Relaxed structures: TaMnIrRh

In TaMnIrRh, one Mn atom in 8 was replaced by Cr or Co. All runs used one cell of 32 atoms, in which the atoms and the lattice relaxed.

Cr substituting for Mn in TaMnIrRh (I-4m2), 1 in 8, spin-polarized, relaxed in PBEsol:
{"group": "I-4m2", "cell": {"a": 7.81, "c": 14.901}, "sites": [["Cr", "2b", 0, 0, 0.5], ["Ir", "8i", 0, 0.2497, 0.6243], ["Ir", "8i", 0, 0.2501, 0.1256], ["Mn", "2a", 0, 0, 0], ["Mn", "4f", 0, 0.5, 0], ["Mn", "8h", 0.2498, 0.2502, 0.75], ["Rh", "8i", 0, 0.2501, 0.3752], ["Rh", "8i", 0, 0.2502, 0.8745], ["Ta", "2c", 0, 0.5, 0.25], ["Ta", "2d", 0, 0.5, 0.75], ["Ta", "4e", 0, 0, 0.2508], ["Ta", "8g", 0.2482, 0.2482, 0]]}

Cr substituting for Mn in TaMnIrRh (I-4m2), 1 in 8, spin-polarized, relaxed in r2SCAN (doubtful: it relaxed to a cell whose proportions differ from the given one's by over 8%):
{"group": "I-4m2", "cell": {"a": 8.212, "c": 14.224}, "sites": [["Cr", "2b", 0, 0, 0.5], ["Ir", "8i", 0, 0.2486, 0.6258], ["Ir", "8i", 0, 0.2506, 0.1244], ["Mn", "2a", 0, 0, 0], ["Mn", "4f", 0, 0.5, 0.5], ["Mn", "8h", 0.2498, 0.2502, 0.75], ["Rh", "8i", 0, 0.2492, 0.374], ["Rh", "8i", 0, 0.2506, 0.8759], ["Ta", "2c", 0, 0.5, 0.25], ["Ta", "2d", 0, 0.5, 0.75], ["Ta", "4e", 0, 0, 0.2487], ["Ta", "8g", 0.2484, 0.2484, 0.5]]}

Cr substituting for Mn in TaMnIrRh (I-4m2), 1 in 8, spin-polarized, relaxed in HSE06 (doubtful: it relaxed to a cell whose proportions differ from the given one's by over 8%):
{"group": "I-4m2", "cell": {"a": 8.34, "c": 13.899}, "sites": [["Cr", "2b", 0, 0, 0.5], ["Ir", "8i", 0, 0.2494, 0.6272], ["Ir", "8i", 0, 0.2509, 0.1236], ["Mn", "2a", 0, 0, 0], ["Mn", "4f", 0, 0.5, 0.0001], ["Mn", "8h", 0.2493, 0.2507, 0.75], ["Rh", "8i", 0, 0.2496, 0.3719], ["Rh", "8i", 0, 0.2505, 0.8775], ["Ta", "2c", 0, 0.5, 0.25], ["Ta", "2d", 0, 0.5, 0.75], ["Ta", "4e", 0, 0, 0.2471], ["Ta", "8g", 0.2457, 0.2457, 0.5]]}

Co substituting for Mn in TaMnIrRh (I-4m2), 1 in 8, spin-polarized, relaxed in PBEsol:
{"group": "I-4m2", "cell": {"a": 7.815, "c": 14.855}, "sites": [["Co", "2b", 0, 0, 0.5], ["Ir", "8i", 0, 0.2494, 0.626], ["Ir", "8i", 0, 0.2507, 0.1231], ["Mn", "2a", 0, 0, 0], ["Mn", "4f", 0, 0.5, 0.5002], ["Mn", "8h", 0.2494, 0.2506, 0.25], ["Rh", "8i", 0, 0.2488, 0.3747], ["Rh", "8i", 0, 0.2503, 0.8765], ["Ta", "2c", 0, 0.5, 0.25], ["Ta", "2d", 0, 0.5, 0.75], ["Ta", "4e", 0, 0, 0.2478], ["Ta", "8g", 0.2427, 0.2427, 0.5]]}

Co substituting for Mn in TaMnIrRh (I-4m2), 1 in 8, spin-polarized, relaxed in r2SCAN (doubtful):
{"group": "I-4m2", "cell": {"a": 8.203, "c": 14.183}, "sites": [["Co", "2b", 0, 0, 0.5], ["Ir", "8i", 0, 0.248, 0.6269], ["Ir", "8i", 0, 0.2516, 0.1233], ["Mn", "2a", 0, 0, 0], ["Mn", "4f", 0, 0.5, 0.5005], ["Mn", "8h", 0.2496, 0.2504, 0.25], ["Rh", "8i", 0, 0.2478, 0.374], ["Rh", "8i", 0, 0.2511, 0.8767], ["Ta", "2c", 0, 0.5, 0.25], ["Ta", "2d", 0, 0.5, 0.75], ["Ta", "4e", 0, 0, 0.2465], ["Ta", "8g", 0.2423, 0.2423, 0.5]]}

Co substituting for Mn in TaMnIrRh (I-4m2), 1 in 8, spin-polarized, relaxed in HSE06 (doubtful):
{"group": "I-4m2", "cell": {"a": 8.302, "c": 13.951}, "sites": [["Co", "2b", 0, 0, 0.5], ["Ir", "8i", 0, 0.2477, 0.6268], ["Ir", "8i", 0, 0.2515, 0.1237], ["Mn", "2a", 0, 0, 0], ["Mn", "4f", 0, 0.5, 0.5006], ["Mn", "8h", 0.2496, 0.2504, 0.25], ["Rh", "8i", 0, 0.248, 0.3732], ["Rh", "8i", 0, 0.2512, 0.8755], ["Ta", "2c", 0, 0.5, 0.25], ["Ta", "2d", 0, 0.5, 0.75], ["Ta", "4e", 0, 0, 0.247], ["Ta", "8g", 0.2439, 0.2439, 0.5]]}
